Relaxed structures: GaAlN2

Films of GaAlN2 with (010) faces were cut to different thicknesses. Each has the bulk's composition, and bare surfaces. Indices refer to the conventional cell of the ordered crystal (Pmc21). On the hexagonal axes of the simpler crystal in which Al and Ga aren't told apart, (010) is of the type {10-10}. The in-plane lattice was held at the bulk's, and all atoms relaxed.

The (010) surface of GaAlN2 (Pmc21), 5.5 Å film, relaxed in PBE (Quantum ESPRESSO):
8
Lattice="5.1454 0 0 0 3.175 0 0 0 16.6392" pbc="T T F"
N 1.931 1.588 6.567
Ga 0.113 1.588 6.81
Al 2.536 0 7.257
N 4.423 0 7.433
N 1.85 0 9.206
Al 5.109 0 9.382
Ga 2.686 1.588 9.829
N 4.504 1.588 10.072

The (010) surface of GaAlN2 (Pmc21), 11.0 Å film, relaxed in PBE (Quantum ESPRESSO):
16
Lattice="5.1454 0 0 0 3.175 0 0 0 22.128" pbc="T T F"
N 1.95 1.588 6.564
Ga 0.135 1.588 6.764
Al 2.526 0 7.324
N 4.435 0 7.436
N 1.892 0 9.189
Al 5.135 0 9.27
Ga 2.546 1.588 10.115
N 4.534 1.588 10.108
N 1.962 1.588 12.02
Ga 5.119 1.588 12.013
Al 2.562 0 12.858
N 4.465 0 12.939
N 1.862 0 14.692
Al 5.099 0 14.804
Ga 2.708 1.588 15.364
N 4.523 1.588 15.564

The (010) surface of GaAlN2 (Pmc21), 16.5 Å film, relaxed in PBE (Quantum ESPRESSO):
24
Lattice="5.1454 0 0 0 3.175 0 0 0 27.6168" pbc="T T F"
N 1.954 1.588 6.563
Ga 0.139 1.588 6.761
Al 2.529 0 7.325
N 4.439 0 7.435
N 1.897 0 9.188
Al 5.14 0 9.266
Ga 2.546 1.588 10.122
N 4.538 1.588 10.108
N 1.969 1.588 12.02
Ga 5.135 1.588 11.997
Al 2.555 0 12.895
N 4.464 0 12.936
N 1.891 0 14.68
Al 5.127 0 14.722
Ga 2.562 1.588 15.62
N 4.542 1.588 15.597
N 1.965 1.588 17.509
Ga 5.119 1.588 17.495
Al 2.568 0 18.35
N 4.469 0 18.429
N 1.866 0 20.182
Al 5.102 0 20.292
Ga 2.712 1.588 20.856
N 4.527 1.588 21.054
